Relaxed structures: PtNiGeSi

Biaxial strain was applied to PtNiGeSi in the (001) plane. Positive strain is tensile. Indices refer to the conventional cell of the ordered crystal (Pm). The atoms and the rest of the lattice relaxed, so that the only stress is the imposed one.

PtNiGeSi (Pm), -2.4% biaxial strain in the (001) plane, relaxed in PBE (GPAW):
{"group": "Pm", "cell": {"a": 5.345, "b": 3.469, "c": 6.162, "beta": 90.43}, "sites": [["Ge", "1a", 0.1645, 0, 0.4205], ["Ge", "1b", 0.2907, 0.5, 0.9225], ["Ni", "1a", 0.9977, 0, 0.806], ["Ni", "1b", 0.9884, 0.5, 0.1923], ["Pt", "1a", 0.5134, 0, 0.6985], ["Pt", "1b", 0.5098, 0.5, 0.2993], ["Si", "1a", 0.7062, 0, 0.077], ["Si", "1b", 0.8293, 0.5, 0.5838]]}

PtNiGeSi (Pm), -1.2% biaxial strain in the (001) plane, relaxed in PBE (GPAW):
{"group": "Pm", "cell": {"a": 5.41, "b": 3.512, "c": 6.079, "beta": 90.33}, "sites": [["Ge", "1a", 0.1656, 0, 0.4181], ["Ge", "1b", 0.291, 0.5, 0.9197], ["Ni", "1a", 0.997, 0, 0.8073], ["Ni", "1b", 0.9876, 0.5, 0.1916], ["Pt", "1a", 0.5141, 0, 0.6978], ["Pt", "1b", 0.5108, 0.5, 0.3003], ["Si", "1a", 0.7045, 0, 0.0793], ["Si", "1b", 0.8295, 0.5, 0.586]]}

PtNiGeSi (Pm), +1.2% biaxial strain in the (001) plane, relaxed in PBE (GPAW):
{"group": "Pm", "cell": {"a": 5.542, "b": 3.597, "c": 5.92, "beta": 90.19}, "sites": [["Ge", "1a", 0.1676, 0, 0.4132], ["Ge", "1b", 0.2915, 0.5, 0.9143], ["Ni", "1a", 0.9951, 0, 0.8097], ["Ni", "1b", 0.9864, 0.5, 0.1902], ["Pt", "1a", 0.5148, 0, 0.6968], ["Pt", "1b", 0.5132, 0.5, 0.3016], ["Si", "1a", 0.7016, 0, 0.0836], ["Si", "1b", 0.8298, 0.5, 0.5905]]}

PtNiGeSi (Pm), +2.4% biaxial strain in the (001) plane, relaxed in PBE (GPAW):
{"group": "Pm", "cell": {"a": 5.608, "b": 3.64, "c": 5.842, "beta": 90.14}, "sites": [["Ge", "1a", 0.1687, 0, 0.4107], ["Ge", "1b", 0.2912, 0.5, 0.9117], ["Ni", "1a", 0.9938, 0, 0.8109], ["Ni", "1b", 0.9858, 0.5, 0.1897], ["Pt", "1a", 0.5151, 0, 0.6965], ["Pt", "1b", 0.5148, 0.5, 0.3019], ["Si", "1a", 0.7006, 0, 0.0857], ["Si", "1b", 0.8301, 0.5, 0.593]]}

PtNiGeSi (Pm), +2.4% biaxial strain in the (001) plane, other dimensions held, relaxed in PBE (GPAW):
{"group": "Pm", "cell": {"a": 5.608, "b": 3.64, "c": 5.998, "beta": 90.26}, "sites": [["Ge", "1a", 0.1705, 0, 0.4139], ["Ge", "1b", 0.29, 0.5, 0.9143], ["Ni", "1a", 0.9919, 0, 0.8077], ["Ni", "1b", 0.9888, 0.5, 0.1921], ["Pt", "1a", 0.5134, 0, 0.6984], ["Pt", "1b", 0.5168, 0.5, 0.2998], ["Si", "1a", 0.7023, 0, 0.0832], ["Si", "1b", 0.8262, 0.5, 0.5904]]}
